Monoclinic RuPt5GeSi5 from first principles

This crystal was derived from Ni6GeSi5 (Pm; itself made from NiSi by substitution) by replacing 83.3% of the Ni by Pt in an ordered pattern, then replacing Ni by Co, then replacing Co by Ru.

Method
The geometry is from PBE (420 eV cutoff) under symmetry constraints. Values from the machine-learned potential PET-OMat-S follow a separate relaxation.

Computing times, on virtual CPUs of a shared Intel Xeon (Granite Rapids) server
Method | k-points | One run
PBE | 5×9×4 | 3.5 min on 1 CPU
r2SCAN | 5×9×4 | 7.6 min on 2 CPUs
PET-OMat-S | n/a | under 1 s on 1 CPU
One run is the wall time to compute the 12-atom cell from scratch, at fixed geometry with those k-points, plus any analysis of its bands, orbitals and charges, which differs between methods.

The density of states is a broadened average over interpolated bands, and can be 20% or more from the value at the Fermi level itself.

Structure
The crystal is monoclinic (Pm). Its primitive cell in extended XYZ format, in Å:
12
Lattice="6.0805 0 -0.1561 0 3.4693 0 -0.2864 0 8.4427" pbc="T T T"
Si 3.689 1.735 3.799
Si 1.246 0 3.296
Si 5.402 1.735 6.306
Si 3.223 0 5.949
Si 1.677 1.735 0.891
Pt 3.25 0 1.939
Pt 5.787 1.735 2.214
Pt 1.614 1.735 5.065
Pt 0.966 0 7.391
Pt 3.384 1.735 7.793
Ru 5.246 0 4.594
Ge 5.363 0 0.327

Properties
Method | Formation energy (eV/atom) | Volume per atom (Å³) | Bulk modulus (GPa) | Density of states within 0.4 eV of E_F (states/eV per atom)
PBE | −0.555 | 14.83 | n/a | 0.26
PET-OMat-S | −0.545 | 14.86 | 177 | n/a

It has no band gap in PBE.

Stability
At 0 K, PET-OMat-S finds no imaginary vibration in a supercell of 24 atoms.